Relaxed structures: CdInAlO4

One point defect at a time was put into CdInAlO4: In-on-Al antisite; In vacancy; Al-on-In antisite. The perfect cell has 28 atoms. Its lattice was held, and the atoms relaxed.

A neutral In-on-Al antisite in CdInAlO4 (R3m), 28-atom cell, relaxed in PBEsol (VASP):
{"group": "R3m", "cell": {"a": 6.641, "c": 26.999}, "sites": [["Al", "9b", 0.0001, 0.5, 0.2168], ["Cd", "3a", 0, 0, 0.7771], ["Cd", "9b", 0.1755, 0.351, 0.1102], ["In", "3a", 0, 0, 0.2123], ["In", "3a", 0, 0, 0.9923], ["In", "9b", 0.1677, 0.3353, 0.3246], ["O", "3a", 0, 0, 0.136], ["O", "3a", 0, 0, 0.2899], ["O", "3a", 0, 0, 0.6981], ["O", "3a", 0, 0, 0.8852], ["O", "9b", 0.1674, 0.3348, 0.0314], ["O", "9b", 0.1686, 0.3372, 0.6204], ["O", "9b", 0.1702, 0.3404, 0.4816], ["O", "9b", 0.1815, 0.3629, 0.2181]]}

A neutral In vacancy in CdInAlO4 (R3m), 28-atom cell, spin-polarized, relaxed in PBEsol (VASP):
{"group": "R3m", "cell": {"a": 6.641, "c": 26.999}, "sites": [["Al", "3a", 0, 0, 0.7155], ["Al", "9b", 0.0006, 0.5003, 0.7172], ["Cd", "3a", 0, 0, 0.2767], ["Cd", "9b", 0.1676, 0.3353, 0.6114], ["In", "9b", 0.1672, 0.3345, 0.8233], ["O", "3a", 0, 0, 0.1987], ["O", "3a", 0, 0, 0.3852], ["O", "3a", 0, 0, 0.6465], ["O", "3a", 0, 0, 0.7837], ["O", "9b", 0.0037, 0.5018, 0.3816], ["O", "9b", 0.0221, 0.511, 0.7841], ["O", "9b", 0.1689, 0.3378, 0.9822], ["O", "9b", 0.1887, 0.3774, 0.5345]]}

A neutral Al-on-In antisite in CdInAlO4 (R3m), 28-atom cell, relaxed in PBEsol (VASP):
{"group": "R3m", "cell": {"a": 6.641, "c": 26.999}, "sites": [["Al", "3a", 0, 0, 0.4908], ["Al", "3a", 0, 0, 0.7173], ["Al", "9b", 0.1684, 0.3368, 0.0499], ["Cd", "3a", 0, 0, 0.2795], ["Cd", "9b", 0.0047, 0.5024, 0.2757], ["In", "9b", 0.1678, 0.3356, 0.8228], ["O", "3a", 0, 0, 0.1969], ["O", "3a", 0, 0, 0.3803], ["O", "3a", 0, 0, 0.6495], ["O", "3a", 0, 0, 0.7876], ["O", "9b", 0.0079, 0.504, 0.6473], ["O", "9b", 0.0288, 0.5144, 0.1955], ["O", "9b", 0.1683, 0.3366, 0.7208], ["O", "9b", 0.1833, 0.3665, 0.1207]]}
